Relaxed structures: Cu2ZnGeS4

The amount of Ga in Cu2ZnGeS4 was varied, by putting it in place of one Zn atom in cells of 64 and 32 atoms. In each cell the atoms and the lattice relaxed.

Cu2ZnGeS4 (Pmn21), relaxed in r2SCAN+D3(BJ):
{"group": "Pmn2_1", "cell": {"a": 7.37, "b": 6.443, "c": 6.139}, "sites": [["Cu", "4b", 0.249, 0.8299, 0.0015], ["Ge", "2a", 0, 0.3328, 0.9935], ["S", "2a", 0, 0.3218, 0.3585], ["S", "2a", 0, 0.6595, 0.8731], ["S", "4b", 0.2444, 0.1617, 0.8695], ["Zn", "2a", 0, 0.6565, 0.4936]]}

Ga substituting for Zn in Cu2ZnGeS4 (Pmn21), 12.5% Ga, relaxed in r2SCAN:
64
Lattice="7.4642 -6.4701 6.1621 -7.4642 6.4833 6.176 -7.4642 -6.4833 -6.176" pbc="T T T"
Cu -5.609 -5.373 -3.092
Ge -3.777 -8.629 -3.05
S -5.621 -7.52 -2.279
S -3.728 -4.296 -2.33
S -7.464 -4.374 -2.208
Cu -5.612 -7.589 -0.01
Cu -1.838 -7.581 -0.005
Ge -7.464 -4.356 0.042
Zn -3.722 -4.255 0.013
Ge 0 -4.317 0.041
Cu -13.067 -1.107 -0.02
Cu -9.339 -1.102 0.002
Cu -5.59 -1.102 0.002
Cu -1.861 -1.107 -0.02
Ge 0 -10.79 0.065
S 0 -8.676 0.799
S -3.728 -8.555 0.847
S -5.635 -5.427 0.794
S -1.82 -5.424 0.796
S -7.464 -2.198 0.806
S 0 -2.202 0.774
S -11.205 -2.098 0.844
S -3.723 -2.098 0.844
Zn 0 -8.675 3.142
Ge -3.736 -8.632 3.108
Ge 3.736 -8.632 3.108
Cu -1.869 -5.373 3.074
Cu 1.869 -5.373 3.074
Cu -5.584 -5.348 3.066
Ga -7.464 -2.196 3.14
Zn 0 -2.226 3.12
Ge -3.687 -2.146 3.126
Cu -9.313 1.112 3.087
Cu -5.615 1.112 3.087
Cu -1.856 1.11 3.084
S -3.736 2.188 3.846
S -5.556 -7.517 3.867
S -1.915 -7.531 3.887
S 1.915 -7.531 3.887
S -7.464 -4.367 3.926
S 0 -4.401 3.945
S -3.725 -4.292 3.863
S 3.725 -4.292 3.863
S -9.31 -1.053 3.891
S -5.619 -1.053 3.891
S -1.843 -1.036 3.897
S -7.464 2.111 3.966
Zn -3.727 -4.251 6.198
Ge 0 -4.319 6.2
Zn 3.727 -4.251 6.198
Cu -5.626 -1.098 6.171
Cu -1.852 -1.106 6.166
Zn -3.742 2.228 6.189
S -5.643 -5.421 6.964
S -1.819 -5.417 6.973
S 1.819 -5.417 6.973
S 5.643 -5.421 6.964
S 0 -2.206 6.955
S -3.736 -2.072 7.023
S -5.644 1.06 6.972
S -1.829 1.056 6.97
Cu -1.88 1.135 9.242
Zn 0 -2.201 9.293
S -1.908 -1.034 10.043

Ga substituting for Zn in Cu2ZnGeS4 (Pmn21), 12.5% Ga, relaxed in PBEsol:
64
Lattice="7.4286 -6.4201 6.1207 -7.4286 6.4295 6.1305 -7.4286 -6.4295 -6.1305" pbc="T T T"
Cu -5.572 -5.325 -3.067
Ge -3.758 -8.57 -3.029
S -5.587 -7.446 -2.253
S -3.709 -4.285 -2.309
S -7.429 -4.355 -2.224
Cu -5.582 -7.53 -0.004
Cu -1.835 -7.523 0.001
Ge -7.429 -4.323 0.04
Ge 0 -4.282 0.043
Zn -3.705 -4.228 0.018
Cu -13.005 -1.103 -0.013
Cu -9.291 -1.097 0.006
Cu -5.566 -1.097 0.006
Cu -1.852 -1.103 -0.013
Ge 0 -10.703 0.072
S 0 -8.568 0.792
S -3.711 -8.479 0.823
S -5.592 -5.4 0.798
S -1.826 -5.395 0.802
S 0 -2.152 0.765
S -11.149 -2.07 0.822
S -7.429 -2.149 0.781
S -3.708 -2.07 0.822
Cu -5.56 -5.304 3.047
Ge -3.718 -8.561 3.092
Zn 0 -8.606 3.12
Ge 3.718 -8.561 3.092
Cu -1.86 -5.327 3.056
Cu 1.86 -5.327 3.056
Ga -7.429 -2.179 3.111
Zn 0 -2.204 3.094
Ge -3.671 -2.141 3.102
Cu -9.275 1.105 3.067
Cu -5.583 1.105 3.067
Cu -1.856 1.104 3.064
S -3.708 -4.285 3.835
S 3.708 -4.285 3.835
S -3.719 2.145 3.821
S -1.892 -7.454 3.874
S 1.892 -7.454 3.874
S -5.543 -7.441 3.856
S -7.429 -4.351 3.875
S 0 -4.371 3.892
S -9.28 -1.028 3.874
S -5.577 -1.028 3.874
S -1.841 -1.017 3.877
S -7.429 2.08 3.91
Cu -5.594 -1.093 6.131
Cu -1.847 -1.1 6.127
Zn -3.724 2.201 6.148
Ge 0 -4.282 6.16
Zn -3.711 -4.223 6.162
Zn 3.711 -4.223 6.162
S -5.597 -5.398 6.928
S -1.825 -5.389 6.933
S 1.825 -5.389 6.933
S 5.597 -5.398 6.928
S 0 -2.154 6.903
S -5.602 1.034 6.932
S -1.837 1.029 6.928
S -3.718 -2.05 6.954
Zn 0 -2.181 9.228
Cu -1.869 1.125 9.177
S -1.886 -1.011 9.986

Ga substituting for Zn in Cu2ZnGeS4 (Pmn21), 12.5% Ga, relaxed in HSE06:
64
Lattice="7.5167 -6.5291 6.1899 -7.5167 6.5449 6.2064 -7.5167 -6.5449 -6.2064" pbc="T T T"
Ge -3.809 -8.7 -3.061
Cu -5.65 -5.417 -3.109
S -5.651 -7.606 -2.313
S -3.756 -4.298 -2.341
S -7.517 -4.404 -2.192
Cu -5.656 -7.667 -0.01
Cu -1.85 -7.656 -0.005
Ge -7.517 -4.397 0.046
Ge 0 -4.362 0.039
Zn -3.748 -4.282 0.02
Cu -13.163 -1.128 -0.017
Cu -9.405 -1.118 0.009
Cu -5.628 -1.118 0.009
Cu -1.87 -1.128 -0.017
Ge 0 -10.889 0.059
S 0 -8.791 0.794
S -5.691 -5.46 0.781
S -1.817 -5.457 0.779
S -7.517 -2.263 0.829
S 0 -2.263 0.778
S -3.754 -8.641 0.875
S -11.285 -2.123 0.88
S -3.748 -2.123 0.88
Ge -3.761 -8.711 3.121
Ge 3.761 -8.711 3.121
Cu -5.616 -5.391 3.084
Cu -1.886 -5.416 3.091
Cu 1.886 -5.416 3.091
Zn 0 -2.258 3.142
Ge -3.708 -2.155 3.145
Cu -9.38 1.127 3.105
Cu -5.653 1.127 3.105
Cu -1.867 1.128 3.097
Zn 0 -8.764 3.158
Ga -7.517 -2.221 3.168
S -5.577 -7.607 3.863
S -1.947 -7.62 3.886
S 1.947 -7.62 3.886
S -3.749 -4.285 3.881
S 3.749 -4.285 3.881
S -9.393 -1.093 3.88
S -5.64 -1.093 3.88
S -1.866 -1.062 3.893
S -3.761 2.247 3.865
S -7.517 -4.39 3.971
S 0 -4.438 3.99
S -7.517 2.132 4.007
Ge 0 -4.362 6.23
Zn -3.75 -4.276 6.231
Zn 3.75 -4.276 6.231
Cu -5.667 -1.111 6.201
Cu -1.86 -1.122 6.197
Zn -3.768 2.263 6.227
S -5.702 -5.45 6.968
S -1.815 -5.45 6.985
S 1.815 -5.45 6.985
S 5.702 -5.45 6.968
S 0 -2.265 6.986
S -5.7 1.088 6.986
S -1.825 1.085 6.987
S -3.763 -2.096 7.082
Zn 0 -2.234 9.341
Cu -1.901 1.154 9.29
S -1.94 -1.062 10.07

Ga substituting for Zn in Cu2ZnGeS4 (Pmn21), 25% Ga, relaxed in r2SCAN:
32
Lattice="0 6.4614 -6.1505 0 -6.4874 -6.1778 -7.5119 -0.013 -6.1642" pbc="T T T"
Cu -5.654 1.073 -15.405
S -5.662 -1.097 -14.615
Cu -5.657 -1.137 -12.334
Cu -1.871 -1.125 -12.315
Zn -3.757 2.193 -12.311
S -5.68 -5.437 -11.537
S -3.764 -2.111 -11.515
S -5.672 1.023 -11.525
S -1.832 1.038 -11.524
Ge -3.802 -2.178 -9.217
Ga 0 -2.219 -9.194
Cu -5.632 1.094 -9.248
Cu -1.857 1.086 -9.241
Ge -3.71 4.296 -9.203
S -3.767 -4.345 -8.494
S -1.85 -1.084 -8.451
S -3.745 2.129 -8.48
S -5.654 -1.052 -8.423
S 0 2.085 -8.366
S -1.857 5.422 -8.409
Cu -5.641 -1.112 -6.151
Cu -1.855 -1.124 -6.17
Ge 0 -4.317 -6.097
Ge 0 2.106 -6.111
Zn -3.755 2.206 -6.147
S 0 -2.2 -5.372
S -3.748 -2.098 -5.351
S -1.84 1.036 -5.361
S 0 4.268 -5.343
Cu -1.88 1.107 -3.084
Zn 0 -2.202 -3.026
S 0 2.106 -2.232

Ga substituting for Zn in Cu2ZnGeS4 (Pmn21), 25% Ga, relaxed in PBEsol:
32
Lattice="0 6.4163 -6.1191 0 -6.4344 -6.1381 -7.4616 -0.009 -6.1286" pbc="T T T"
Cu -5.609 1.079 -15.319
S -5.607 -1.06 -14.517
Cu -5.615 -1.125 -12.26
Cu -1.863 -1.111 -12.241
Zn -3.731 2.179 -12.232
S -5.611 -5.407 -11.454
S -3.737 -2.081 -11.456
S -5.606 1.003 -11.452
S -1.85 1.018 -11.445
Ge -3.775 -2.162 -9.162
Ga 0 -2.193 -9.153
Cu -5.593 1.094 -9.2
Cu -1.852 1.088 -9.19
Ge -3.687 4.263 -9.153
S -3.738 -4.321 -8.436
S -1.854 -1.051 -8.388
S -5.611 -1.025 -8.366
S -3.723 2.105 -8.426
S 0 2.064 -8.353
S -1.851 5.401 -8.356
Ge 0 -4.287 -6.053
Cu -5.599 -1.102 -6.113
Cu -1.846 -1.116 -6.131
Ge 0 2.09 -6.077
Zn -3.73 2.188 -6.104
S -3.724 -2.072 -5.327
S 0 -2.144 -5.342
S -1.855 1.012 -5.323
S 0 4.279 -5.334
Cu -1.869 1.103 -3.072
Zn 0 -2.183 -3.014
S 0 2.075 -2.248

Ga substituting for Zn in Cu2ZnGeS4 (Pmn21), 25% Ga, relaxed in r2SCAN+D3(BJ):
32
Lattice="0 6.42 -6.1186 0 -6.4469 -6.1469 -7.4702 -0.0135 -6.1327" pbc="T T T"
Cu -5.621 1.066 -15.329
S -5.627 -1.089 -14.539
Cu -5.625 -1.131 -12.273
Cu -1.86 -1.12 -12.252
Zn -3.736 2.176 -12.247
S -5.645 -5.405 -11.478
S -3.743 -2.097 -11.455
S -5.637 1.013 -11.465
S -1.825 1.028 -11.463
Ge -3.782 -2.163 -9.169
Cu -5.601 1.088 -9.203
Cu -1.849 1.079 -9.196
Ge -3.688 4.27 -9.154
Ga 0 -2.205 -9.149
S -3.746 -4.32 -8.449
S -1.843 -1.076 -8.407
S -5.626 -1.045 -8.378
S -3.724 2.114 -8.435
S -1.845 5.389 -8.364
S 0 2.068 -8.327
Ge 0 -4.291 -6.067
Cu -5.611 -1.107 -6.119
Cu -1.845 -1.117 -6.14
Ge 0 2.091 -6.081
Zn -3.734 2.189 -6.114
S 0 -2.182 -5.345
S -3.727 -2.084 -5.323
S -1.833 1.027 -5.332
S 0 4.244 -5.317
Cu -1.87 1.102 -3.07
Zn 0 -2.19 -3.014
S 0 2.088 -2.222

Ga substituting for Zn in Cu2ZnGeS4 (Pmn21), 25% Ga, relaxed in HSE06:
32
Lattice="0 6.5088 -6.17 0 -6.5374 -6.1999 -7.5828 -0.0143 -6.185" pbc="T T T"
Cu -5.712 1.091 -15.454
S -5.696 -1.138 -14.699
Cu -5.711 -1.159 -12.382
Cu -1.886 -1.149 -12.356
Zn -3.793 2.222 -12.351
S -5.758 -5.46 -11.602
S -5.747 1.046 -11.583
S -1.825 1.063 -11.587
S -3.801 -2.134 -11.516
Cu -5.682 1.113 -9.274
Cu -1.871 1.106 -9.269
Ge -3.843 -2.185 -9.238
Ga 0 -2.24 -9.204
Ge -3.74 4.338 -9.223
S -3.806 -4.34 -8.528
S -5.7 -1.082 -8.475
S -1.887 -1.124 -8.514
S -3.776 2.183 -8.513
S -1.882 5.441 -8.46
S 0 2.103 -8.362
Cu -5.697 -1.135 -6.171
Cu -1.871 -1.144 -6.197
Zn -3.79 2.236 -6.166
Ge 0 -4.354 -6.122
Ge 0 2.116 -6.125
S 0 -2.257 -5.397
S -1.835 1.06 -5.398
S -3.782 -2.12 -5.332
S 0 4.246 -5.34
Cu -1.901 1.127 -3.089
Zn 0 -2.228 -3.029
S 0 2.133 -2.209
